Relaxed structures: Hf2TiC3

Films of Hf2TiC3 were cut with (001) or (110) faces. Each has the bulk's composition, and bare surfaces. Indices refer to the conventional cell of the ordered crystal (I4/mmm). On the cubic axes of the simpler crystal in which Ti and Hf aren't told apart, (001) is of the type {100} and (110) is of the type {100}. The in-plane lattice was held at the bulk's, and all atoms relaxed.

Hf2TiC3 (I4/mmm), relaxed in r2SCAN+rVV10:
{"group": "I4/mmm", "cell": {"a": 3.217, "c": 13.583}, "sites": [["C", "2a", 0, 0, 0], ["C", "4e", 0, 0, 0.3374], ["Hf", "4e", 0, 0, 0.164], ["Ti", "2b", 0, 0, 0.5]]}

The (001) surface of Hf2TiC3 (I4/mmm), 13.5 Å film, relaxed in r2SCAN:
12
Lattice="3.2236 0 0 0 3.2236 0 0 0 24.1923" pbc="T T F"
C 0 0 6.479
Hf 1.612 1.612 6.531
Ti 0 0 8.718
C 1.612 1.612 8.684
C 0 0 10.897
Hf 1.612 1.612 10.926
Hf 0 0 13.266
C 1.612 1.612 13.295
C 0 0 15.508
Ti 1.612 1.612 15.474
Hf 0 0 17.661
C 1.612 1.612 17.713

The (001) surface of Hf2TiC3 (I4/mmm), 13.5 Å film, relaxed in PBEsol:
12
Lattice="3.1995 0 0 0 3.1995 0 0 0 24.1923" pbc="T T F"
C 0 0 6.505
Hf 1.6 1.6 6.567
Ti 0 0 8.744
C 1.6 1.6 8.71
C 0 0 10.903
Hf 1.6 1.6 10.938
Hf 0 0 13.254
C 1.6 1.6 13.289
Ti 1.6 1.6 15.448
C 0 0 15.482
Hf 0 0 17.625
C 1.6 1.6 17.688

The (001) surface of Hf2TiC3 (I4/mmm), 13.5 Å film, relaxed in r2SCAN+rVV10:
12
Lattice="3.2169 0 0 0 3.2169 0 0 0 24.1923" pbc="T T F"
C 0 0 6.486
Hf 1.608 1.608 6.538
Ti 0 0 8.725
C 1.608 1.608 8.691
C 0 0 10.9
Hf 1.608 1.608 10.93
Hf 0 0 13.263
C 1.608 1.608 13.292
C 0 0 15.502
Ti 1.608 1.608 15.467
Hf 0 0 17.654
C 1.608 1.608 17.706

The (110) surface of Hf2TiC3 (I4/mmm), 9.1 Å film, relaxed in r2SCAN:
24
Lattice="4.5588 0 0 -2.2794 6.8056 0 0 0 19.7878" pbc="T T F"
C 0 2.204 6.454
Hf 2.279 2.226 6.519
Hf 0 4.579 6.519
C 2.279 4.601 6.454
C 2.279 0 6.577
Ti 0 0 6.681
C 2.279 2.229 8.741
C 0 4.577 8.741
C 0 0 8.773
Ti 2.279 0 8.774
Hf 0 2.246 8.769
Hf 2.279 4.56 8.769
Ti 0 0 11.014
C 2.279 0 11.015
C 0 2.229 11.047
Hf 2.279 2.246 11.019
Hf 0 4.56 11.019
C 2.279 4.577 11.047
Ti 2.279 0 13.107
C 0 0 13.211
Hf 0 2.226 13.269
C 2.279 2.204 13.333
C 0 4.601 13.333
Hf 2.279 4.579 13.269

The (110) surface of Hf2TiC3 (I4/mmm), 9.1 Å film, relaxed in PBEsol:
24
Lattice="4.5248 0 0 -2.2624 6.7536 0 0 0 19.7878" pbc="T T F"
C 0 2.187 6.466
Hf 2.262 2.214 6.544
Hf 0 4.54 6.544
C 2.262 4.567 6.466
C 2.262 0 6.587
Ti 0 0 6.705
C 0 0 8.788
Ti 2.262 0 8.789
Hf 0 2.231 8.778
C 2.262 2.211 8.75
C 0 4.543 8.75
Hf 2.262 4.522 8.778
Ti 0 0 10.998
C 2.262 0 11
C 0 2.211 11.038
Hf 2.262 2.231 11.01
Hf 0 4.522 11.01
C 2.262 4.543 11.038
Ti 2.262 0 13.083
C 0 0 13.201
Hf 0 2.214 13.244
Hf 2.262 4.54 13.244
C 2.262 2.187 13.322
C 0 4.567 13.322

The (110) surface of Hf2TiC3 (I4/mmm), 9.1 Å film, relaxed in r2SCAN+rVV10:
24
Lattice="4.5494 0 0 -2.2747 6.7917 0 0 0 19.7878" pbc="T T F"
C 0 2.2 6.458
Hf 2.275 2.223 6.523
Hf 0 4.569 6.523
C 2.275 4.591 6.458
C 2.275 0 6.58
Ti 0 0 6.684
C 2.275 2.224 8.743
C 0 4.567 8.743
C 0 0 8.776
Ti 2.275 0 8.778
Hf 0 2.242 8.771
Hf 2.275 4.549 8.771
Ti 0 0 11.01
C 2.275 0 11.012
C 0 2.224 11.045
Hf 2.275 2.242 11.017
Hf 0 4.549 11.017
C 2.275 4.567 11.045
Ti 2.275 0 13.104
C 0 0 13.208
Hf 0 2.223 13.265
C 2.275 2.2 13.33
C 0 4.591 13.33
Hf 2.275 4.569 13.265
